Relaxed structures: La4HfZr3O14

In La4HfZr3O14, one O atom in 28 (next to 2 Zr) was replaced by H, N or F. All runs used one cell of 44 atoms, in which the atoms and the lattice relaxed.

La4HfZr3O14 (R-3m), relaxed in r2SCAN:
{"group": "R-3m", "cell": {"a": 7.638, "c": 18.721}, "sites": [["Hf", "3a", 0, 0, 0], ["La", "3b", 0, 0, 0.5], ["La", "9e", 0, 0.5, 0], ["O", "6c", 0, 0, 0.3749], ["O", "18h", 0.0577, 0.5288, 0.861], ["O", "18h", 0.0604, 0.5302, 0.6104], ["Zr", "9d", 0, 0.5, 0.5]]}

H substituting for O (next to 2 Zr) in La4HfZr3O14 (R-3m), 1 in 28, spin-polarized, relaxed in r2SCAN:
44
Lattice="-5.3864 5.4102 0.0242 5.3622 0 5.3622 5.418 10.8278 -5.418" pbc="T T T"
Hf 4.084 9.502 -4.084
La 1.37 12.184 -4.056
O 5.483 10.819 -3.187
O 2.696 5.857 -2.696
O 0.485 8.116 -2.696
O 4.892 8.131 -2.727
O 2.732 10.367 -2.732
O 2.693 13.539 -2.693
O 0.018 10.837 -2.238
La 1.376 4.08 -1.376
Zr 4.039 6.758 -1.363
Zr 1.357 9.479 -1.357
La 4.056 12.184 -1.37
La -1.34 6.769 -1.342
La 6.692 9.38 -1.33
O 2.696 8.116 -0.485
O 8.55 10.819 -0.121
O -0.003 2.264 0.003
O 0.007 5.406 -0.007
O 3.196 5.412 0.005
O 5.403 7.661 -0.04
O -0.005 8.629 0.005
O 2.238 10.837 -0.018
O 5.388 10.819 -0.026
O 5.392 14.021 -0.03
O -3.149 5.411 0.07
O 2.696 2.723 0.358
O 8.089 8.131 0.47
Zr 1.363 1.412 1.346
La -1.325 3.992 1.325
La 1.342 6.769 1.34
Zr 6.725 6.758 1.323
La 4.031 9.484 1.331
Hf 4.01 4.025 1.352
O 5.358 5.412 2.166
H 2.689 0.332 2.673
O 0.354 2.707 2.699
O 5.004 2.723 2.666
O 2.674 4.973 2.688
O 2.701 8.128 2.662
O -0.07 5.411 3.149
Zr 4.017 1.412 3.999
Zr 1.344 4.031 4.018
O 2.663 2.707 5.008

F substituting for O (next to 2 Zr) in La4HfZr3O14 (R-3m), 1 in 28, spin-polarized, relaxed in r2SCAN:
44
Lattice="-5.3935 5.4062 0.0041 5.3894 0 5.3894 5.4077 10.8225 -5.4077" pbc="T T T"
Hf 4.093 9.506 -4.093
La 1.368 12.167 -4.079
O 5.455 10.788 -3.097
O 2.701 5.868 -2.701
O 0.472 8.109 -2.7
O 4.891 8.122 -2.719
O 2.732 10.345 -2.732
O 2.71 13.544 -2.71
O 0.016 10.827 -2.241
La 1.378 4.135 -1.378
Zr 4.048 6.759 -1.361
Zr 1.364 9.471 -1.364
La 4.079 12.167 -1.368
La -1.35 6.775 -1.339
La 6.69 9.36 -1.3
O 2.7 8.109 -0.472
O 8.486 10.788 -0.065
O 0.005 2.479 -0.005
O 3.187 5.392 -0.002
O 0.019 5.45 -0.019
O 5.413 7.651 -0.023
O -0.004 8.625 0.004
O 2.241 10.827 -0.016
O 5.387 10.797 0.002
O 5.4 13.932 -0.01
O -3.055 5.376 0.055
O 2.694 2.672 0.485
O 8.108 8.122 0.499
Zr 1.212 1.34 1.21
La -1.322 4.055 1.322
La 1.339 6.775 1.35
Zr 6.75 6.759 1.341
Hf 4.022 4.027 1.367
La 4.039 9.474 1.351
O 5.391 5.392 2.202
F 2.69 0.514 2.7
O 0.483 2.666 2.696
O 4.904 2.672 2.696
O 2.682 4.936 2.707
O 2.691 8.126 2.698
O -0.055 5.376 3.055
Zr 1.318 4.07 4.071
Zr 4.179 1.34 4.177
O 2.694 2.666 4.906

F substituting for O (next to 2 Zr) in La4HfZr3O14 (R-3m), 1 in 28, spin-polarized, relaxed in PBE:
44
Lattice="-5.4181 5.4295 0.0006 5.4175 0 5.4175 5.4288 10.8692 -5.4288" pbc="T T T"
Hf 4.113 9.549 -4.113
La 1.379 12.215 -4.106
O 5.477 10.841 -3.107
O 2.712 5.891 -2.712
O 0.473 8.144 -2.713
O 4.917 8.159 -2.723
O 2.742 10.391 -2.742
O 2.723 13.596 -2.723
O 0.013 10.871 -2.251
La 1.386 4.16 -1.386
Zr 4.066 6.789 -1.366
Zr 1.37 9.513 -1.37
La 4.106 12.215 -1.379
La -1.359 6.807 -1.343
La 6.715 9.382 -1.297
O 2.713 8.144 -0.473
O 8.525 10.841 -0.059
O 0.004 2.481 -0.004
O 3.195 5.417 -0.002
O 0.019 5.475 -0.019
O 5.437 7.679 -0.019
O -0.004 8.66 0.004
O 5.413 10.837 0.004
O 2.251 10.871 -0.013
O 5.426 13.975 -0.009
O -3.07 5.401 0.057
O 2.705 2.684 0.487
O 8.14 8.159 0.501
Zr 1.221 1.351 1.22
La -1.325 4.067 1.325
Hf 4.04 4.048 1.377
La 1.343 6.807 1.359
Zr 6.783 6.789 1.352
La 4.056 9.518 1.361
O 5.42 5.417 2.222
F 2.705 0.519 2.713
O 0.485 2.683 2.706
O 4.93 2.684 2.712
O 2.693 4.965 2.725
O 2.705 8.163 2.713
O -0.057 5.401 3.07
Zr 1.321 4.096 4.096
Zr 4.198 1.351 4.196
O 2.712 2.683 4.933
